Tetragonal InGa5Al2P8 from first principles

InGa5Al2P8 was modelled from In3AlP4 (P-4m2; itself made from InP by substitution) by rearranging the Al and In atoms into a pattern of space group I-42m, then replacing 83.3% of the In by Ga in an ordered pattern.

We optimised the atoms and lattice with plane-wave PBEsol in Quantum ESPRESSO, keeping the symmetry. We then ran the hybrid HSE06@PBE (GPAW) on the result. For comparison we relaxed it with the machine-learned potential SevenNet-l3i5.

Computing times, on virtual CPUs of a shared server
Method | k-points | One run
PBEsol (Quantum ESPRESSO) | 4×4×4 | 2.8 min on 8 CPUs
HSE06@PBE (GPAW) | 2×2×2 | not given
SevenNet-l3i5 | n/a | 1.3 s on 1 CPU
One run is the wall time to compute the 16-atom cell from scratch, at fixed geometry with those k-points, plus any analysis of its bands, orbitals and charges, which differs between methods.

The formation energy's elemental references include orthorhombic P.

The crystal is tetragonal (I-4). Its primitive cell in extended XYZ format, in Å:
16
Lattice="-3.8883 3.8883 0 3.8883 3.8883 0 0 -3.8883 -10.981" pbc="T T T"
Al 0 3.888 -5.535
Al 0 3.888 -10.937
Ga 0 0 -5.545
Ga 0 0 -10.927
Ga -1.944 1.944 -8.201
Ga 1.944 1.944 -8.271
Ga -1.944 1.944 -2.745
P -0.028 -1.945 -6.888
P 0.028 1.945 -6.888
P 1.949 3.984 -4.201
P -1.949 3.793 -4.201
P 0.095 5.828 -1.29
P -0.095 1.949 -1.29
P -1.945 0.028 -9.583
P 1.945 -0.028 -9.583
In 1.944 1.944 -2.745

Band gap (eV): PBEsol gives 1.49, HSE06@PBE gives 2.28
Formation energy (eV/atom): PBEsol gives −0.416, SevenNet-l3i5 gives −0.452
Volume per atom (Å³): PBEsol gives 20.75, SevenNet-l3i5 gives 21.48
Bulk modulus (GPa): SevenNet-l3i5 gives 72

In PBEsol the gap is nearly direct in this ordered cell; the valence edge is mainly P p.

At 0 K, SevenNet-l3i5 finds no imaginary vibration in a supercell of 64 atoms. Its PBEsol energy of mixing from In3AlP4 and Ga3AlP4 in the I-42m structure is +7 meV/atom.